Computed properties of PdCd2Zn (Pmm2)

This crystal was modelled from PtCd2Zn (Pmm2; itself made from AuCd by substitution) by replacing Pt by Pd.

PBE: plane-wave DFT, gave the structure
PET-MAD-S 1.6: machine-learned potential, relaxed for itself
r2SCAN: meta-GGA DFT, relaxed for itself

Computing times, on virtual CPUs of a shared Intel Xeon (Granite Rapids) server
Method | k-points | One run
PBE | 12×8×7 | 1.9 min on 1 CPU
r2SCAN | 12×8×7 | 78 s on 1 CPU
PET-MAD-S 1.6 | n/a | 1 s on 1 CPU
One run is the wall time to compute the 4-atom cell from scratch, at fixed geometry with those k-points, plus any analysis of its bands, orbitals and charges, which differs between methods.

The density of states is a broadened average over interpolated bands, and can be 20% or more from the value at the Fermi level itself. The k-mesh alone can make changes of about 3% in the density of states, so its trend here is hardly resolved.

The crystal is orthorhombic (Pmm2). Its primitive cell in extended XYZ format, in Å:
4
Lattice="3.0934 0 0 0 4.6032 0 0 0 5.0391" pbc="T T T"
Zn 1.547 0 4.267
Cd 0 2.302 3.411
Cd 0 0 1.605
Pd 1.547 2.302 0.795

Property | PBE | PET-MAD-S 1.6 | r2SCAN
Formation energy (eV/atom) | −0.213 | −0.232 | −0.230
Volume per atom (Å³) | 17.94 | 17.26 | 17.25
Bulk modulus (GPa) | n/a | 89 | n/a
Density of states within 0.4 eV of E_F (states/eV per atom) | 0.33 | n/a | 0.30

It has no band gap in PBE.

At 0 K, PET-MAD-S 1.6 finds a vibration that is very soft or unstable.